Relaxed structures: MgZrInC

In MgZrInC, one C atom in 8 was replaced by B or O. All runs used one cell of 32 atoms, in which the atoms and the lattice relaxed.

MgZrInC (P-6m2), relaxed in LDA (CP2K):
{"group": "P-6m2", "cell": {"a": 3.344, "c": 14.595}, "sites": [["C", "2g", 0, 0, 0.2603], ["In", "1d", "1/3", "2/3", 0.5], ["In", "1e", "2/3", "1/3", 0], ["Mg", "2h", "1/3", "2/3", 0.1695], ["Zr", "2i", "2/3", "1/3", 0.329]]}

B substituting for C in MgZrInC (P-6m2), 1 in 8, relaxed in r2SCAN (VASP):
{"group": "P3m1", "cell": {"a": 6.792, "c": 14.905}, "sites": [["B", "1a", 0, 0, 0.2536], ["C", "1a", 0, 0, 0.7421], ["C", "3d", 0.0006, 0.5003, 0.2584], ["C", "3d", 0.5, 0, 0.7422], ["In", "1b", "1/3", "2/3", 0.9994], ["In", "1c", "2/3", "1/3", 0.501], ["In", "3d", 0.167, 0.3341, 0.5004], ["In", "3d", 0.3343, 0.1672, 0.9995], ["Mg", "1c", "2/3", "1/3", 0.1714], ["Mg", "1c", "2/3", "1/3", 0.8291], ["Mg", "3d", 0.1666, 0.3333, 0.8294], ["Mg", "3d", 0.1715, 0.343, 0.1709], ["Zr", "1b", "1/3", "2/3", 0.3276], ["Zr", "1b", "1/3", "2/3", 0.673], ["Zr", "3d", 0.3332, 0.1666, 0.6726], ["Zr", "3d", 0.3375, 0.1688, 0.3276]]}

B substituting for C in MgZrInC (P-6m2), 1 in 8, relaxed in PBEsol (VASP):
{"group": "P3m1", "cell": {"a": 6.75, "c": 14.775}, "sites": [["B", "1a", 0, 0, 0.2544], ["C", "1a", 0, 0, 0.7411], ["C", "3d", 0.0006, 0.5003, 0.2595], ["C", "3d", 0.5001, 0.0001, 0.7411], ["In", "1b", "1/3", "2/3", 0.9992], ["In", "1c", "2/3", "1/3", 0.5009], ["In", "3d", 0.1669, 0.3338, 0.5003], ["In", "3d", 0.334, 0.167, 0.9997], ["Mg", "1c", "2/3", "1/3", 0.1717], ["Mg", "1c", "2/3", "1/3", 0.8287], ["Mg", "3d", 0.1666, 0.3332, 0.829], ["Mg", "3d", 0.1716, 0.3432, 0.1711], ["Zr", "1b", "1/3", "2/3", 0.3288], ["Zr", "1b", "1/3", "2/3", 0.672], ["Zr", "3d", 0.3331, 0.1666, 0.6715], ["Zr", "3d", 0.338, 0.169, 0.3289]]}

O substituting for C in MgZrInC (P-6m2), 1 in 8, relaxed in r2SCAN (VASP):
{"group": "P3m1", "cell": {"a": 6.744, "c": 14.789}, "sites": [["C", "1a", 0, 0, 0.7427], ["C", "3d", 0.0005, 0.5002, 0.7422], ["C", "3d", 0.501, 0.002, 0.2584], ["In", "1b", "1/3", "2/3", 0.9969], ["In", "1c", "2/3", "1/3", 0.499], ["In", "3d", 0.1653, 0.3306, 0.4996], ["In", "3d", 0.3315, 0.1658, 0.0018], ["Mg", "1c", "2/3", "1/3", 0.1698], ["Mg", "1c", "2/3", "1/3", 0.8312], ["Mg", "3d", 0.1665, 0.333, 0.8307], ["Mg", "3d", 0.1733, 0.3465, 0.1654], ["O", "1a", 0, 0, 0.2581], ["Zr", "1b", "1/3", "2/3", 0.3303], ["Zr", "1b", "1/3", "2/3", 0.6713], ["Zr", "3d", 0.3332, 0.1666, 0.672], ["Zr", "3d", 0.3374, 0.1687, 0.3301]]}

O substituting for C in MgZrInC (P-6m2), 1 in 8, relaxed in PBEsol (VASP):
{"group": "P3m1", "cell": {"a": 6.697, "c": 14.695}, "sites": [["C", "1a", 0, 0, 0.7419], ["C", "3d", 0.0005, 0.5003, 0.7415], ["C", "3d", 0.5011, 0.0021, 0.259], ["In", "1b", "1/3", "2/3", 0.9972], ["In", "1c", "2/3", "1/3", 0.4991], ["In", "3d", 0.1655, 0.331, 0.4997], ["In", "3d", 0.3321, 0.166, 0.0014], ["Mg", "1c", "2/3", "1/3", 0.1706], ["Mg", "1c", "2/3", "1/3", 0.8305], ["Mg", "3d", 0.1666, 0.3332, 0.83], ["Mg", "3d", 0.1721, 0.3443, 0.1666], ["O", "1a", 0, 0, 0.2579], ["Zr", "1b", "1/3", "2/3", 0.331], ["Zr", "1b", "1/3", "2/3", 0.6704], ["Zr", "3d", 0.3333, 0.1666, 0.6711], ["Zr", "3d", 0.3369, 0.1684, 0.331]]}
